Relaxed structures: TiVGe4

In TiVGe4, one V atom in 6 was replaced by Mn or Nb. All runs used one cell of 36 atoms, in which the atoms and the lattice relaxed.

Mn substituting for V in TiVGe4 (F222), 1 in 6, spin-polarized, relaxed in r2SCAN (doubtful):
{"group": "C222", "cell": {"a": 8.68, "b": 14.835, "c": 8.533}, "sites": [["Ge", "4i", 0, 0, 0.1625], ["Ge", "4j", 0, 0.5, 0.3338], ["Ge", "4k", 0.25, 0.25, 0.5831], ["Ge", "4k", 0.25, 0.25, 0.9157], ["Ge", "8l", 0.0006, 0.1683, 0.6706], ["Ge", "8l", 0.0009, 0.3338, 0.8315], ["Ge", "8l", 0.2492, 0.4169, 0.4163], ["Ge", "8l", 0.2498, 0.0837, 0.0841], ["Mn", "2d", 0, 0, 0.5], ["Ti", "4k", 0.25, 0.25, 0.25], ["Ti", "8l", 0.2495, 0.0829, 0.7501], ["V", "2b", 0, 0.5, 0], ["V", "4g", 0, 0.1673, 0], ["V", "4h", 0, 0.3332, 0.5]]}

Mn substituting for V in TiVGe4 (F222), 1 in 6, spin-polarized, relaxed in PBEsol:
{"group": "C222", "cell": {"a": 8.644, "b": 14.687, "c": 8.423}, "sites": [["Ge", "4i", 0, 0, 0.1664], ["Ge", "4j", 0, 0.5, 0.3341], ["Ge", "4k", 0.25, 0.25, 0.5824], ["Ge", "4k", 0.25, 0.25, 0.9166], ["Ge", "8l", 0.0001, 0.3337, 0.8313], ["Ge", "8l", 0.0006, 0.1675, 0.6697], ["Ge", "8l", 0.2484, 0.0824, 0.4168], ["Ge", "8l", 0.2497, 0.0835, 0.084], ["Mn", "2d", 0, 0, 0.5], ["Ti", "4k", 0.25, 0.25, 0.2516], ["Ti", "8l", 0.25, 0.0832, 0.7506], ["V", "2b", 0, 0.5, 0], ["V", "4g", 0, 0.1673, 0], ["V", "4h", 0, 0.3338, 0.5]]}

Nb substituting for V in TiVGe4 (F222), 1 in 6, relaxed in r2SCAN:
{"group": "C222", "cell": {"a": 8.678, "b": 14.85, "c": 8.54}, "sites": [["Ge", "4i", 0, 0, 0.1637], ["Ge", "4j", 0, 0.5, 0.3316], ["Ge", "4k", 0.25, 0.25, 0.5853], ["Ge", "4k", 0.25, 0.25, 0.9149], ["Ge", "8l", 0.0004, 0.168, 0.332], ["Ge", "8l", 0.0006, 0.3337, 0.8337], ["Ge", "8l", 0.2448, 0.4146, 0.413], ["Ge", "8l", 0.2499, 0.4166, 0.0843], ["Nb", "2d", 0, 0, 0.5], ["Ti", "4k", 0.25, 0.25, 0.248], ["Ti", "8l", 0.2495, 0.0832, 0.7497], ["V", "2b", 0, 0.5, 0], ["V", "4g", 0, 0.1665, 0], ["V", "4h", 0, 0.3325, 0.5]]}

Nb substituting for V in TiVGe4 (F222), 1 in 6, relaxed in PBEsol:
{"group": "C222", "cell": {"a": 8.665, "b": 14.759, "c": 8.443}, "sites": [["Ge", "4i", 0, 0, 0.1644], ["Ge", "4j", 0, 0.5, 0.3307], ["Ge", "4k", 0.25, 0.25, 0.5841], ["Ge", "4k", 0.25, 0.25, 0.9159], ["Ge", "8l", 0.0004, 0.1679, 0.331], ["Ge", "8l", 0.0006, 0.3337, 0.8325], ["Ge", "8l", 0.2449, 0.4147, 0.4142], ["Ge", "8l", 0.2499, 0.4165, 0.0832], ["Nb", "2d", 0, 0, 0.5], ["Ti", "4k", 0.25, 0.25, 0.2481], ["Ti", "8l", 0.2495, 0.0832, 0.7496], ["V", "2b", 0, 0.5, 0], ["V", "4g", 0, 0.1666, 0], ["V", "4h", 0, 0.3324, 0.5]]}
